Relaxed structures: KNa4CuSb2

In KNa4CuSb2, every Cu atom was replaced by Li, Ag or Au. Each began in the structure of KNa4CuSb2, and the atoms and the lattice relaxed within its symmetry.

KNa4CuSb2 (R-3m), relaxed in PBEsol (GPAW):
{"group": "R-3m", "cell": {"a": 5.328, "c": 27.085}, "sites": [["Cu", "3a", 0, 0, 0], ["K", "3b", 0, 0, 0.5], ["Na", "6c", 0, 0, 0.2274], ["Na", "6c", 0, 0, 0.3705], ["Sb", "6c", 0, 0, 0.0905]]}
